LiMn2IO6 (R3)

LiMn2IO6 was built from LiNi2IO6 (R3) by replacing Ni by Mn.

Method
Our DFT code relaxed the cell in HSE06, with our DFT code's soft PAW datasets, plane waves to 420 eV, Gaussian smearing of 0.1 eV, and energies, forces and stresses corrected to twice the k-points along each axis by r2SCAN's change. A copy was also relaxed with r2SCAN (our DFT code).

Computing times, on virtual CPUs of a shared AMD EPYC server
Method | k-points | One run
HSE06 (our DFT code) | 3×3×3 | 98 s on 1 CPU
r2SCAN (our DFT code) | 8×8×8 | 3.7 min on 1 CPU
r2SCAN+rVV10 (our DFT code) | 8×8×8 | 2.1 min on 1 CPU
RPA@r2SCAN (VASP) | n/a | not given
One run is the wall time to compute the 10-atom cell from scratch, at fixed geometry with those k-points, plus any analysis of its bands, orbitals and charges, which differs between methods. Semilocal runs correct the energies, forces and stresses of HSE06 (our DFT code) for a coarse k-mesh, and a single run's time leaves them out. The RPA's time for a cell covers about twenty starts of its program, on the primitive cell and several k-meshes, which count as one run.

Spin-orbit coupling is left out of the properties listed below, though the crystal holds I. The formation energy's elemental references include the I2 molecule and antiferromagnetic fcc Mn. The HSE06 k-mesh is coarse, which can put its gap about 0.05 eV off. Bulk LiMn2IO6 was computed with one antiparallel order, which can lower its symmetry. At its relaxed geometry under PBEsol, the parallel order ends about 90 meV per magnetic atom higher, and no other order was tried.

Structure
Trigonal, R3 (No. 146, hexagonal axes), with a = 5.326 Å, c = 14.229 Å
Li 3a (0, 0, 0.0145)
O 9b (0.2912, 0.0308, 0.1293), 9b (0.2824, 0.3572, 0.2756)
Mn 3a (0, 0, 0.2023), 3a (0, 0, 0.7381)
I 3a (0, 0, 0.5279)

Properties
Method | Band gap (eV) | Formation energy (eV/atom) | Spin moment per atom (μB) | Volume per atom (Å³)
HSE06 | 2.35 | −1.224 | 0.20 | 11.65
r2SCAN | 1.08 | −1.429 | 0.20 | 11.43

PBEsol in our DFT code disagrees on the band gap, giving 0.37 eV. PBEsol+DMFT in the program w2dynamics has no result, as it moved more charge than its fixed density allows.

Stability
At 0 K, HSE06 finds no imaginary vibration at the zone centre, though the machine-learned potential SevenNet-0 finds it unstable, with imaginary vibration at the zone centre (down to 98i cm⁻¹). The RPA's numerical error is about 5 meV per atom in a crystal with a clear gap and 15 in one without (40 in a magnetic metal), or at times three times that, so it doesn't resolve smaller differences. Its formation energies count from magnetic elements whose own energies can be 0.1 to 0.2 eV per atom off. In RPA@r2SCAN (VASP), at the HSE06 geometry, this crystal's formation energy from the elements is −1.365 eV/atom.